Tetragonal TmFe2Sb2 from first principles

The starting structure is that of LaNi2As2 (P4/nmm), with La replaced by Tm, Ni replaced by Fe, and As replaced by Sb.

Method
VASP relaxed the atoms and the lattice in PBE, with PBE PAW potentials (Fe_pv, Sb, Tm_3), a 520 eV cutoff, Gaussian smearing of 0.1 eV and 6×6×1 k-points along the computed cell's own vectors. The spins are collinear and spin–orbit coupling is left out, so no moment has an orbital part. An atom's moment is the part within a sphere round it, so the atoms' moments needn't add up to the cell's. In a test, such moments on V to Ni lay typically 0.2 to 0.4 μB from measured ordered moments. In a test, a search of spin orders like the one below ended with antiparallel spins for three in four known antiferromagnets, and with parallel ones for seven in eight ferromagnets.

Computing times, on virtual CPUs of a shared server
Method | k-points | Work | Runs | Total CPU time
PBE (VASP) | 6×6×1 | 1 cell of 20 atoms, relaxed | 14 | 3.5 h
A total includes any relaxation, mostly from another method's geometry, and further runs for band edges, spin states, other properties or references, whose cells and meshes can differ.

The 4f electrons of Tm are frozen in the core, as in Tm³⁺, so no computed moment includes theirs. By Hund's rules the free ion has 7 μB, from spin and orbit together, and a crystal's field can lower that. The PBE formation energy is against the pure elements, each relaxed by the same method, and has no fitted corrections. In a test on known compounds, such values lay typically 0.05 eV per atom from measured enthalpies, and over 0.18 in one case of ten. It doesn't show whether the crystal is stable against other compounds.

Results
Property | Method and value
Net spin moment of the 20-atom cell, without the 4f electrons of Tm | PBE gives 0.00 μB
Formation energy | PBE gives −0.171 eV/atom
Volume | PBE gives 19.51 Å³ per atom

In PBE the state given has antiparallel spins that cancel, and no gap or one of under 0.1 eV. Its spins started with sizes of 3 μB on some of the Fe. The cell was doubled to hold this order. The crystal was first relaxed from a start with parallel spins, and two other patterns of signs were then tried at that geometry. The lower lay 2 meV per atom of Fe below the first state, so it was relaxed in its turn and is the one given. The first had parallel spins, with a net moment of 9.20 μB for this cell. So small a difference leaves the true order open. The relaxation kept the symmetry of the atoms and their starting spins. Any distortions of under 0.02 Å were then averaged out.

Structure
The crystal is tetragonal (P4/nmm). Its 20-atom cell in JSON:
{"lattice_angstrom": [[4.2764, 0.0, 0.0], [0.0, 4.2764, 0.0], [0.0, 0.0, 21.3386]], "species": ["Fe", "Fe", "Fe", "Fe", "Fe", "Fe", "Fe", "Fe", "Sb", "Sb", "Sb", "Sb", "Sb", "Sb", "Sb", "Sb", "Tm", "Tm", "Tm", "Tm"], "fractional": [[0.5, 0.0, 0.4383], [0.0, 0.5, 0.0617], [0.0, 0.0, 0.25], [0.5, 0.5, 0.25], [0.5, 0.0, 0.9383], [0.0, 0.5, 0.5617], [0.0, 0.0, 0.75], [0.5, 0.5, 0.75], [0.5, 0.0, 0.3233], [0.0, 0.5, 0.1767], [0.0, 0.0, 0.0], [0.5, 0.5, 0.0], [0.5, 0.0, 0.8233], [0.0, 0.5, 0.6767], [0.0, 0.0, 0.5], [0.5, 0.5, 0.5], [0.0, 0.5, 0.3785], [0.5, 0.0, 0.1215], [0.0, 0.5, 0.8785], [0.5, 0.0, 0.6215]]}

Spin moments in μB, without the 4f electrons of Tm, in the same order of atoms:
PBE: −0.21 −0.21 2.48 2.48 0.21 0.21 −2.48 −2.48 −0.02 −0.02 0.00 0.00 0.02 0.02 0.00 0.00 −0.02 −0.02 0.02 0.02